Computed properties of FePtPdMn (I-4m2)

FePtPdMn was derived from FePtPdNi (I-4m2) by replacing Ni by Mn.

How was it computed?
We optimised the atoms and lattice with plane-wave PBEsol in VASP, keeping the symmetry. For comparison we relaxed it with the machine-learned potential SevenNet-l3i5.

Computing times, on virtual CPUs of a shared AMD EPYC server
Method | k-points | One run
PBEsol (VASP) | 14×14×14 | not given
SevenNet-l3i5 | n/a | under 1 s on 1 CPU
PBEsol+DMFT (w2dynamics) | 16×16×16 | 18 min on 8 CPUs
One run is the wall time to compute the 4-atom cell from scratch, at fixed geometry with those k-points, plus any analysis of its bands, orbitals and charges, which differs between methods. DMFT's k-points and times are for primitive cells, which can have fewer atoms, and one run covers its bands and all the iterations of its loop.

The formation energy's elemental references include antiferromagnetic fcc Mn. The anisotropy is the energy with the spins across an axis, as a mean over such directions, less that with them along it. Here that axis is the crystal's main axis of symmetry. It is the spin-orbit part alone, with no dipolar or shape energy, for a perfectly ordered crystal at 0 K, from the magnetic force theorem on a finer k-mesh than the one listed (in the first method, 23×23×23). In tests on 17 metals, PBEsol gave the measured sign for 16, but came within a factor of two for only 10. Bulk FePtPdMn was computed with parallel spins. At its relaxed geometry under PBEsol, the lower of two antiparallel starts ends about 170 meV per magnetic atom lower, so the moment, gap and stability given are not the ground state's.

Where are the atoms?
data_FePtPdMn
_symmetry_space_group_name_H-M 'I-4m2'
_symmetry_Int_Tables_number 119
_cell_length_a 3.893
_cell_length_b 3.893
_cell_length_c 7.248
_cell_angle_alpha 90
_cell_angle_beta 90
_cell_angle_gamma 90
loop_
_atom_site_label
_atom_site_fract_x
_atom_site_fract_y
_atom_site_fract_z
Fe1 0 0 0
Mn1 0 0 0.5
Pd1 0.5 0 0.25
Pt1 0 0.5 0.25

What is known of its stability?
At 0 K, SevenNet-l3i5 finds it unstable, with imaginary vibration in a supercell of 32 atoms (down to 46i cm⁻¹).

What does the calculation predict?
Formation energy (eV/atom): PBEsol gives −0.112, SevenNet-l3i5 gives −0.247
Spin moment per atom (μB): PBEsol gives 1.83
Volume per atom (Å³): PBEsol gives 13.73, SevenNet-l3i5 gives 14.43
Magnetocrystalline anisotropy (positive for an easy axis), in meV/atom: PBEsol gives 1.221

It has no band gap in PBEsol, and the states at the Fermi level are mainly Fe d and Mn d. Dynamical mean-field theory (PBEsol+DMFT in w2dynamics; U = 6.6 eV and J = 0.82 eV on Fe d; U = 6 eV and J = 0.76 eV on Mn d; U = 5.1 eV and J = 0.7 eV on Pd d) describes the paramagnet at 600 K. Such results depend on U and J. The paramagnet is a bad metal, in which d electrons of Fe and Mn scatter too strongly to form quasiparticles, so it has no mass enhancement. It has unscreened d moments of up to 3.8 μB.